Orthorhombic Pb2NiO3 from first principles

This crystal was derived from Pb2CuO3 (Immm; itself made from Ba2CuO3 by substitution) by replacing Cu by Fe, then replacing Fe by Ni.

Method
Structure relaxed by PBE in the program VASP. Relaxed separately: the machine-learned potential SevenNet-0.

Computing times, on virtual CPUs of a shared server
Method | k-points | One run
PBE (VASP) | 10×10×10 | 2.4 min on 6 CPUs
SevenNet-0 | n/a | under 1 s on 1 CPU
One run is the wall time to compute the 6-atom cell from scratch, at fixed geometry with those k-points, plus any analysis of its bands, orbitals and charges, which differs between methods.

A machine-learned potential finds that this structure, once disturbed, distorts and gains at least 74 meV per atom. The density of states is a broadened average over interpolated bands, and can be 20% or more from the value at the Fermi level itself. The orbitals' densities at the program's own Fermi level add up to more than the PBE density of states. Two such values in three are over 10% too low, and some by half. The properties listed below are for a state with no moment on Ni.

Structure
The crystal is orthorhombic (Immm). Its primitive cell in POSCAR format:
Pb2NiO3
1.0
-3.6249 0 0
0 3.8501 0
1.8125 -1.925 -6.5393
O Ni Pb
3 1 2
Direct
0 0 0
0.1459 0.6459 0.2919
0.8541 0.3541 0.7081
0 0.5 0
0.3544 0.8544 0.7088
0.6456 0.1456 0.2912

Properties
Method | Formation energy (eV/atom) | Volume per atom (Å³) | Density of states at E_F (states/eV per atom)
PBE | −0.873 | 15.21 | 0.44
SevenNet-0 | n/a | 15.72 | n/a

It has no band gap in PBE, and the states at the Fermi level are mainly Ni d and O p.

Stability
At 0 K, SevenNet-0 finds it unstable, with imaginary vibration at the zone centre (down to 146i cm⁻¹).